Relaxed structures: NaCu3F7

Biaxial strain was applied to NaCu3F7 in the (010) plane. Positive strain is tensile. The atoms and the rest of the lattice relaxed, so that the only stress is the imposed one.

NaCu3F7 (C2/c), spin-polarized, relaxed in PBE (GPAW) (doubtful):
{"group": "C2/c", "cell": {"a": 12.31, "b": 7.5, "c": 7.035, "beta": 119.94}, "sites": [["Cu", "4a", 0, 0, 0], ["Cu", "4c", 0.25, 0.25, 0], ["Cu", "4d", 0.25, 0.25, 0.5], ["F", "4e", 0, 0.106, 0.25], ["F", "8f", 0.0949, 0.2031, 0.9966], ["F", "8f", 0.1529, 0.4605, 0.3945], ["F", "8f", 0.1746, 0.2033, 0.686], ["Na", "4b", 0, 0.5, 0]]}

NaCu3F7 (C2/c), -1.5% biaxial strain in the (010) plane, spin-polarized, relaxed in PBE (GPAW) (doubtful):
{"group": "C2/c", "cell": {"a": 12.125, "b": 7.611, "c": 6.931, "beta": 119.94}, "sites": [["Cu", "4a", 0, 0, 0], ["Cu", "4c", 0.25, 0.25, 0], ["Cu", "4d", 0.25, 0.25, 0.5], ["F", "4e", 0, 0.1072, 0.25], ["F", "8f", 0.0937, 0.2037, 0.9966], ["F", "8f", 0.1541, 0.4607, 0.3958], ["F", "8f", 0.1721, 0.2031, 0.6836], ["Na", "4b", 0, 0.5, 0]]}

NaCu3F7 (C2/c), -3% biaxial strain in the (010) plane, spin-polarized, relaxed in PBE (GPAW) (doubtful):
{"group": "C2/c", "cell": {"a": 11.94, "b": 7.734, "c": 6.826, "beta": 119.94}, "sites": [["Cu", "4a", 0, 0, 0], ["Cu", "4c", 0.25, 0.25, 0], ["Cu", "4d", 0.25, 0.25, 0.5], ["F", "4e", 0, 0.1082, 0.25], ["F", "8f", 0.0927, 0.2039, 0.9971], ["F", "8f", 0.1557, 0.4607, 0.3972], ["F", "8f", 0.1695, 0.2032, 0.6812], ["Na", "4b", 0, 0.5, 0]]}

NaCu3F7 (C2/c), -4.5% biaxial strain in the (010) plane, other dimensions held, spin-polarized, relaxed in PBE (GPAW) (doubtful):
{"group": "C2/c", "cell": {"a": 11.756, "b": 7.5, "c": 6.72, "beta": 119.94}, "sites": [["Cu", "4a", 0, 0, 0], ["Cu", "4c", 0.25, 0.25, 0], ["Cu", "4d", 0.25, 0.25, 0.5], ["F", "4e", 0, 0.1156, 0.25], ["F", "8f", 0.0905, 0.211, 0.9965], ["F", "8f", 0.156, 0.4673, 0.3946], ["F", "8f", 0.166, 0.1997, 0.6777], ["Na", "4b", 0, 0.5, 0]]}
